Relaxed structures: Al2PSb

In Al2PSb, one Al atom in 16 (site 2 of 2) was replaced by Zn or Pb. All runs used one cell of 32 atoms, in which the atoms and the lattice relaxed.

Al2PSb (Pmc21), relaxed in N12 (VASP):
{"group": "Pmc2_1", "cell": {"a": 4.051, "b": 7.034, "c": 6.664}, "sites": [["Al", "2a", 0, 0.3074, 0.9795], ["Al", "2b", 0.5, 0.1457, 0.5212], ["P", "2b", 0.5, 0.1583, 0.8754], ["Sb", "2a", 0, 0.3315, 0.374]]}

Zn substituting for Al (site 2 of 2) in Al2PSb (Pmc21), 1 in 16, relaxed in r2SCAN (VASP):
32
Lattice="0 7.1722 6.7801 0 -7.1761 6.7842 8.067 -0.002 6.7821" pbc="T T T"
Al 1.992 1.041 3.227
Al 0 -2.205 3.498
P 2.019 -1.112 4.243
Sb 0 2.393 4.296
Al 2.032 -1.005 6.636
Al 6.079 -1.028 6.64
Al 0 -4.946 6.905
Zn 0 2.19 6.92
Al 4.015 2.2 6.926
P 2.015 -6.045 7.625
Sb 0 -2.381 7.639
Sb 4.044 -2.404 7.648
P 2.027 1.116 7.638
P 6.052 1.129 7.623
Sb 0 4.736 7.636
Al 2.028 1.015 10
Al 6.075 1.039 10.009
Al 0 -2.246 10.299
Al 4.033 -2.218 10.306
Al 4.034 4.956 10.304
Sb 4.027 -4.783 11.05
P 2.012 -1.127 11.03
P 6.048 -1.114 11.025
Sb 0 2.393 11.026
Sb 4.04 2.391 11.048
P 6.055 6.047 11.028
Al 1.988 -1.03 13.422
Al 6.035 -1.007 13.418
Al 4.052 2.198 13.708
Sb 4.023 -2.406 14.43
P 6.04 1.114 14.42
Al 6.039 1.014 16.782

Zn substituting for Al (site 2 of 2) in Al2PSb (Pmc21), 1 in 16, relaxed in PBEsol (VASP):
32
Lattice="0 7.1631 6.7665 0 -7.1676 6.7712 8.0398 -0.0023 6.7688" pbc="T T T"
Al 1.982 1.041 3.218
Al 0 -2.202 3.492
P 2.011 -1.109 4.233
Sb 0 2.393 4.3
Al 2.026 -1.002 6.62
Al 6.062 -1.029 6.626
Al 0 -4.94 6.895
Zn 0 2.183 6.908
Al 3.998 2.196 6.915
P 2.009 -6.039 7.608
Sb 0 -2.381 7.624
Sb 4.031 -2.404 7.633
P 2.005 1.121 7.618
P 6.03 1.126 7.606
Sb 0 4.711 7.618
Al 2.02 1.014 9.977
Al 6.058 1.038 9.987
Al 0 -2.244 10.281
Al 4.02 -2.215 10.288
Al 4.02 4.95 10.286
Sb 4.013 -4.776 11.029
P 2.005 -1.125 11.008
P 6.028 -1.111 11.002
Sb 0 2.393 11.007
Sb 4.027 2.39 11.027
P 6.035 6.041 11.005
Al 1.977 -1.031 13.395
Al 6.014 -1.005 13.389
Al 4.042 2.193 13.684
Sb 4.009 -2.406 14.402
P 6.035 1.119 14.387
Al 6.019 1.011 16.746

Zn substituting for Al (site 2 of 2) in Al2PSb (Pmc21), 1 in 16, relaxed in N12 (VASP):
32
Lattice="0 7.0978 6.6974 0 -7.1019 6.7016 7.9616 -0.002 6.6995" pbc="T T T"
Al 1.964 1.03 3.174
Al 0 -2.167 3.466
P 1.994 -1.091 4.191
Sb 0 2.379 4.236
Al 2.012 -1.001 6.551
Al 6.002 -1.017 6.557
Al 0 -4.904 6.828
Zn 0 2.151 6.842
Al 3.962 2.164 6.848
P 1.989 -5.986 7.524
Sb 0 -2.363 7.543
P 2.005 1.093 7.546
P 5.973 1.114 7.522
Sb 0 4.681 7.548
Sb 3.996 -2.391 7.557
Al 2.005 1.004 9.876
Al 5.998 1.028 9.874
Al 0 -2.207 10.176
Al 3.981 -2.183 10.189
Al 3.981 4.917 10.186
Sb 3.97 -4.725 10.916
P 1.985 -1.109 10.896
P 5.968 -1.093 10.89
Sb 0 2.378 10.892
Sb 3.991 2.375 10.914
P 5.976 5.991 10.894
Al 1.96 -1.019 13.256
Al 5.95 -1.003 13.251
Al 4 2.162 13.547
P 5.957 1.091 14.246
Sb 3.966 -2.393 14.256
Al 5.956 1.002 16.575

Pb substituting for Al (site 2 of 2) in Al2PSb (Pmc21), 1 in 16, relaxed in r2SCAN (VASP):
32
Lattice="0 7.1597 6.7613 0 -7.1813 6.7841 8.3087 -0.0108 6.7727" pbc="T T T"
Al 2.104 1.031 3.224
Al 0 -2.209 3.559
Sb 0 2.386 4.032
P 2.091 -1.144 4.232
Al 2.135 -1.106 6.63
Al 6.186 -1.007 6.627
Al 0 -4.945 6.886
Al 4.212 2.193 6.912
Pb 0 2.224 6.951
P 2.051 -6.008 7.61
Sb 4.186 -2.416 7.634
Sb 0 -2.343 7.592
P 6.257 1.163 7.598
P 2.343 0.981 7.695
Sb 0 5.061 7.671
Al 6.205 1.02 9.997
Al 2.135 1.007 10.059
Al 0 -2.192 10.265
Al 4.155 -2.24 10.293
Al 4.154 4.931 10.282
Sb 0 2.33 10.949
Sb 4.135 -4.809 11.043
P 2.085 -1.174 11.014
P 6.218 -1.154 11.005
Sb 4.174 2.361 11.031
P 6.224 5.996 11.002
Al 6.174 -1.116 13.403
Al 2.122 -1.018 13.4
Al 4.096 2.182 13.684
Sb 4.123 -2.426 14.407
P 5.965 0.97 14.468
Al 6.173 0.996 16.831

Pb substituting for Al (site 2 of 2) in Al2PSb (Pmc21), 1 in 16, relaxed in PBEsol (VASP):
32
Lattice="0 7.145 6.7405 0 -7.1652 6.7617 8.2976 -0.0101 6.7511" pbc="T T T"
Al 2.105 1.023 3.212
Al 0 -2.209 3.558
Sb 0 2.377 4.015
P 2.088 -1.147 4.215
Al 2.127 -1.105 6.605
Al 6.172 -1 6.603
Al 0 -4.937 6.874
Pb 0 2.232 6.929
Al 4.201 2.188 6.894
P 2.051 -5.991 7.584
Sb 4.178 -2.407 7.61
Sb 0 -2.342 7.569
P 6.246 1.164 7.574
Sb 0 5.061 7.65
P 2.319 0.986 7.664
Al 2.129 1.006 10.028
Al 6.193 1.012 9.963
Al 0 -2.186 10.238
Al 4.148 -2.232 10.264
Al 4.149 4.923 10.254
Sb 0 2.324 10.92
Sb 4.129 -4.798 11.005
P 2.081 -1.175 10.975
P 6.209 -1.157 10.966
Sb 4.169 2.358 10.995
P 6.217 5.98 10.964
Al 6.17 -1.115 13.356
Al 2.126 -1.011 13.354
Al 4.097 2.178 13.645
Sb 4.119 -2.417 14.361
P 5.978 0.976 14.415
Al 6.169 0.996 16.779

Pb substituting for Al (site 2 of 2) in Al2PSb (Pmc21), 1 in 16, relaxed in N12 (VASP):
32
Lattice="0 7.0824 6.6744 0 -7.0996 6.6925 8.2117 -0.0086 6.6834" pbc="T T T"
Al 2.089 1.012 3.167
Al 0 -2.173 3.533
Sb 0 2.361 3.933
P 2.069 -1.127 4.175
Al 2.112 -1.094 6.54
Al 6.107 -0.991 6.536
Al 0 -4.901 6.816
Pb 0 2.206 6.847
Al 4.153 2.158 6.828
P 2.034 -5.942 7.5
Sb 4.137 -2.394 7.536
Sb 0 -2.323 7.489
P 6.178 1.149 7.491
P 2.304 0.966 7.596
Sb 0 5.028 7.586
Al 6.123 1.003 9.85
Al 2.108 0.999 9.929
Al 0 -2.151 10.134
Al 4.105 -2.199 10.168
Al 4.107 4.892 10.159
Sb 0 2.313 10.817
Sb 4.084 -4.747 10.894
P 2.058 -1.158 10.867
P 6.143 -1.136 10.859
Sb 4.128 2.344 10.885
P 6.153 5.933 10.858
Al 6.1 -1.103 13.224
Al 2.104 -1 13.22
Al 4.058 2.15 13.512
Sb 4.075 -2.402 14.219
P 5.908 0.957 14.279
Al 6.104 0.991 16.613
